Relaxed structures: YbFe2O4

In YbFe2O4, every Fe atom was replaced by Co, Ni, Ru or In. Each began in the structure of YbFe2O4, and the atoms and the lattice relaxed within its symmetry.

YbFe2O4 (C2/m), spin-polarized, relaxed in r2SCAN (VASP):
{"group": "C2/m", "cell": {"a": 5.853, "b": 3.37, "c": 8.774, "beta": 103.36}, "sites": [["Fe", "4i", 0.2113, 0, 0.6521], ["O", "4i", 0.1307, 0, 0.3915], ["O", "4i", 0.2146, 0.5, 0.1375], ["Yb", "2a", 0, 0, 0]]}

YbFe2O4 (C2/m), spin-polarized, relaxed in PBEsol (VASP):
{"group": "C2/m", "cell": {"a": 5.917, "b": 3.366, "c": 8.506, "beta": 103.76}, "sites": [["Fe", "4i", 0.2061, 0, 0.6472], ["O", "4i", 0.1289, 0, 0.3923], ["O", "4i", 0.2155, 0.5, 0.1376], ["Yb", "2a", 0, 0, 0]]}

YbCo2O4 (P2/m), spin-polarized, unstable to distortion according to a learned potential, relaxed in PBEsol (VASP) (doubtful: the cells may differ in a second way, such as a distortion that only some of them made, so their differences needn't come from the stated change):
{"group": "P2/m", "cell": {"a": 5.878, "b": 3.315, "c": 8.299, "beta": 103.79}, "sites": [["Co", "2m", 0.2069, 0, 0.6415], ["Co", "2n", 0.293, 0.5, 0.3585], ["O", "2m", 0.1265, 0, 0.3993], ["O", "2m", 0.283, 0, 0.8574], ["O", "2n", 0.2171, 0.5, 0.1425], ["O", "2n", 0.3731, 0.5, 0.6008], ["Yb", "1a", 0, 0, 0], ["Yb", "1e", 0.5, 0.5, 0]]}

YbNi2O4 (C2/m), relaxed in PBEsol (VASP):
{"group": "C2/m", "cell": {"a": 5.822, "b": 3.371, "c": 8.131, "beta": 103.82}, "sites": [["Ni", "4i", 0.2119, 0, 0.6346], ["O", "4i", 0.1317, 0, 0.3938], ["O", "4i", 0.2143, 0.5, 0.1442], ["Yb", "2a", 0, 0, 0]]}

YbRu2O4 (P2/m), unstable to distortion according to a learned potential, relaxed in PBEsol (VASP) (doubtful: the cells may differ in a second way, such as a distortion that only some of them made, so their differences needn't come from the stated change):
{"group": "P2/m", "cell": {"a": 5.551, "b": 3.463, "c": 8.941, "beta": 100.32}, "sites": [["O", "2m", 0.1266, 0, 0.3878], ["O", "2m", 0.3062, 0, 0.8634], ["O", "2n", 0.1922, 0.5, 0.1291], ["O", "2n", 0.345, 0.5, 0.5809], ["Ru", "2m", 0.2559, 0, 0.6483], ["Ru", "2n", 0.3021, 0.5, 0.3403], ["Yb", "1a", 0, 0, 0], ["Yb", "1e", 0.5, 0.5, 0]]}

YbIn2O4 (C2/m), unstable to distortion according to a learned potential, relaxed in PBEsol (VASP):
{"group": "C2/m", "cell": {"a": 6.241, "b": 3.603, "c": 9.178, "beta": 103.09}, "sites": [["In", "4i", 0.219, 0, 0.6574], ["O", "4i", 0.1338, 0, 0.4011], ["O", "4i", 0.2068, 0.5, 0.1203], ["Yb", "2a", 0, 0, 0]]}

YbIn2O4 (C2/m), held on the lattice of YbFe2O4, relaxed in r2SCAN (VASP):
{"group": "C2/m", "cell": {"a": 5.851, "b": 3.371, "c": 8.773, "beta": 103.35}, "sites": [["In", "4i", 0.2235, 0, 0.6617], ["O", "4i", 0.132, 0, 0.402], ["O", "4i", 0.2075, 0.5, 0.1151], ["Yb", "2a", 0, 0, 0]]}

YbIn2O4 (C2/m), held on the lattice of YbFe2O4, relaxed in PBEsol (VASP):
{"group": "C2/m", "cell": {"a": 5.918, "b": 3.365, "c": 8.504, "beta": 103.75}, "sites": [["In", "4i", 0.2223, 0, 0.6616], ["O", "4i", 0.1295, 0, 0.3992], ["O", "4i", 0.2068, 0.5, 0.1096], ["Yb", "2a", 0, 0, 0]]}
